Relaxed structures: BiSbTe2

One point defect at a time was put into BiSbTe2: Sb vacancy (site 3 of 3); Bi vacancy (site 1 of 3); Bi vacancy (site 2 of 3). The perfect cell has 36 atoms. Its lattice was held, and the atoms relaxed.

A neutral Sb vacancy (site 3 of 3) in BiSbTe2 (P3m1), 36-atom cell, spin-polarized, relaxed in PBE+D3(BJ) (VASP):
{"group": "P31m", "cell": {"a": 7.553, "c": 23.602}, "sites": [["Bi", "1a", 0, 0, 0.2994], ["Bi", "2b", "1/3", "2/3", 0.2949], ["Bi", "3c", 0, 0.3337, 0.8744], ["Bi", "3c", 0, 0.665, 0.7008], ["Sb", "2b", "1/3", "2/3", 0.5272], ["Sb", "3c", 0, 0.3348, 0.128], ["Sb", "3c", 0, 0.683, 0.468], ["Te", "1a", 0, 0, 0.0578], ["Te", "1a", 0, 0, 0.7874], ["Te", "2b", "1/3", "2/3", 0.0564], ["Te", "2b", "1/3", "2/3", 0.7883], ["Te", "3c", 0, 0.33, 0.6259], ["Te", "3c", 0, 0.3431, 0.3732], ["Te", "3c", 0, 0.6663, 0.9494], ["Te", "3c", 0, 0.669, 0.2103]]}

A neutral Bi vacancy (site 1 of 3) in BiSbTe2 (P3m1), 36-atom cell, spin-polarized, relaxed in PBE+D3(BJ) (VASP):
{"group": "P31m", "cell": {"a": 7.553, "c": 23.602}, "sites": [["Bi", "2b", "1/3", "2/3", 0.2951], ["Bi", "3c", 0, 0.3342, 0.878], ["Bi", "3c", 0, 0.6666, 0.7028], ["Sb", "1a", 0, 0, 0.5212], ["Sb", "2b", "1/3", "2/3", 0.5274], ["Sb", "3c", 0, 0.3407, 0.132], ["Sb", "3c", 0, 0.6547, 0.4599], ["Te", "1a", 0, 0, 0.0608], ["Te", "1a", 0, 0, 0.7882], ["Te", "2b", "1/3", "2/3", 0.0589], ["Te", "2b", "1/3", "2/3", 0.7889], ["Te", "3c", 0, 0.3307, 0.6262], ["Te", "3c", 0, 0.3341, 0.3692], ["Te", "3c", 0, 0.6664, 0.9528], ["Te", "3c", 0, 0.6732, 0.211]]}

A neutral Bi vacancy (site 2 of 3) in BiSbTe2 (P3m1), 36-atom cell, relaxed in PBE+D3(BJ) (VASP):
{"group": "P31m", "cell": {"a": 7.553, "c": 23.602}, "sites": [["Bi", "2b", "1/3", "2/3", 0.7025], ["Bi", "3c", 0, 0.3334, 0.2944], ["Bi", "3c", 0, 0.661, 0.8709], ["Sb", "1a", 0, 0, 0.476], ["Sb", "2b", "1/3", "2/3", 0.47], ["Sb", "3c", 0, 0.3438, 0.5373], ["Sb", "3c", 0, 0.6661, 0.124], ["Te", "1a", 0, 0, 0.2092], ["Te", "1a", 0, 0, 0.947], ["Te", "2b", "1/3", "2/3", 0.2087], ["Te", "2b", "1/3", "2/3", 0.9483], ["Te", "3c", 0, 0.3291, 0.7877], ["Te", "3c", 0, 0.3338, 0.0527], ["Te", "3c", 0, 0.6675, 0.6296], ["Te", "3c", 0, 0.6686, 0.3716]]}
